Relaxed structures: PdPtF6

In PdPtF6, every F atom was replaced by H, Cl or Br. Each began in the structure of PdPtF6, and the atoms and the lattice relaxed within its symmetry.

PdPtF6 (R-3), relaxed in SG4 (VASP):
{"group": "R-3", "cell": {"a": 5.163, "c": 14.303}, "sites": [["F", "18f", 0.0101, 0.3671, 0.2475], ["Pd", "3a", 0, 0, 0], ["Pt", "3b", 0, 0, 0.5]]}

PdPtF6 (R-3), relaxed in r2SCAN+rVV10+SOC (our DFT code):
{"group": "R-3", "cell": {"a": 4.931, "c": 14.549}, "sites": [["F", "18f", 0.0044, 0.324, 0.42], ["Pd", "3a", 0, 0, 0], ["Pt", "3b", 0, 0, 0.5]]}

PdPtF6 (R-3), relaxed in rev-vdW-DF2 (CP2K):
{"group": "R-3", "cell": {"a": 5.001, "c": 14.554}, "sites": [["F", "18f", 0.0053, 0.3508, 0.0865], ["Pd", "3a", 0, 0, 0], ["Pt", "3b", 0, 0, 0.5]]}

PdPtH6 (R-3), relaxed in PBEsol (our DFT code):
{"group": "R-3", "cell": {"a": 4.451, "c": 11.361}, "sites": [["H", "18f", 0.0052, 0.3686, 0.2495], ["Pd", "3a", 0, 0, 0], ["Pt", "3b", 0, 0, 0.5]]}

PdPtH6 (R-3), relaxed in SG4 (VASP):
{"group": "R-3", "cell": {"a": 4.389, "c": 11.295}, "sites": [["H", "18f", 0.0061, 0.6519, 0.2495], ["Pd", "3a", 0, 0, 0], ["Pt", "3b", 0, 0, 0.5]]}

PdPtH6 (R-3), relaxed in r2SCAN+rVV10+SOC (our DFT code):
{"group": "R-3", "cell": {"a": 4.459, "c": 11.452}, "sites": [["H", "18f", 0.0063, 0.3766, 0.2491], ["Pd", "3a", 0, 0, 0], ["Pt", "3b", 0, 0, 0.5]]}

PdPtH6 (R-3), relaxed in HSE06 (our DFT code):
{"group": "R-3", "cell": {"a": 4.576, "c": 11.523}, "sites": [["H", "18f", 0.0047, 0.6001, 0.2492], ["Pd", "3a", 0, 0, 0], ["Pt", "3b", 0, 0, 0.5]]}

PdPtH6 (R-3), relaxed in rev-vdW-DF2 (CP2K):
{"group": "R-3", "cell": {"a": 4.521, "c": 11.58}, "sites": [["H", "18f", 0.0055, 0.3784, 0.2491], ["Pd", "3a", 0, 0, 0], ["Pt", "3b", 0, 0, 0.5]]}

PdPtCl6 (R-3), relaxed in PBEsol (our DFT code):
{"group": "R-3", "cell": {"a": 5.882, "c": 16.547}, "sites": [["Cl", "18f", 0.0018, 0.3286, 0.418], ["Pd", "3a", 0, 0, 0], ["Pt", "3b", 0, 0, 0.5]]}

PdPtCl6 (R-3), relaxed in SG4 (VASP):
{"group": "R-3", "cell": {"a": 5.911, "c": 16.513}, "sites": [["Cl", "18f", 0.002, 0.3266, 0.582], ["Pd", "3a", 0, 0, 0], ["Pt", "3b", 0, 0, 0.5]]}

PdPtCl6 (R-3), relaxed in r2SCAN+rVV10+SOC (our DFT code):
{"group": "R-3", "cell": {"a": 5.91, "c": 16.634}, "sites": [["Cl", "18f", 0.0033, 0.3288, 0.4182], ["Pd", "3a", 0, 0, 0], ["Pt", "3b", 0, 0, 0.5]]}

PdPtCl6 (R-3), relaxed in HSE06 (our DFT code):
{"group": "R-3", "cell": {"a": 6.071, "c": 16.495}, "sites": [["Cl", "18f", 0.0084, 0.6526, 0.2484], ["Pd", "3a", 0, 0, 0], ["Pt", "3b", 0, 0, 0.5]]}

PdPtCl6 (R-3), relaxed in rev-vdW-DF2 (CP2K):
{"group": "R-3", "cell": {"a": 5.931, "c": 16.757}, "sites": [["Cl", "18f", 0.0011, 0.6582, 0.9152], ["Pd", "3a", 0, 0, 0], ["Pt", "3b", 0, 0, 0.5]]}

PdPtBr6 (R-3), relaxed in SG4 (VASP):
{"group": "R-3", "cell": {"a": 6.191, "c": 17.572}, "sites": [["Br", "18f", 0.0002, 0.6616, 0.9156], ["Pd", "3a", 0, 0, 0], ["Pt", "3b", 0, 0, 0.5]]}

PdPtBr6 (R-3), relaxed in r2SCAN+rVV10+SOC (our DFT code):
{"group": "R-3", "cell": {"a": 6.247, "c": 17.661}, "sites": [["Br", "18f", 0.0012, 0.6616, 0.0845], ["Pd", "3a", 0, 0, 0], ["Pt", "3b", 0, 0, 0.5]]}

PdPtBr6 (R-3), relaxed in rev-vdW-DF2 (CP2K):
{"group": "R-3", "cell": {"a": 6.284, "c": 17.829}, "sites": [["Br", "18f", 0.004, 0.3439, 0.9155], ["Pd", "3a", 0, 0, 0], ["Pt", "3b", 0, 0, 0.5]]}
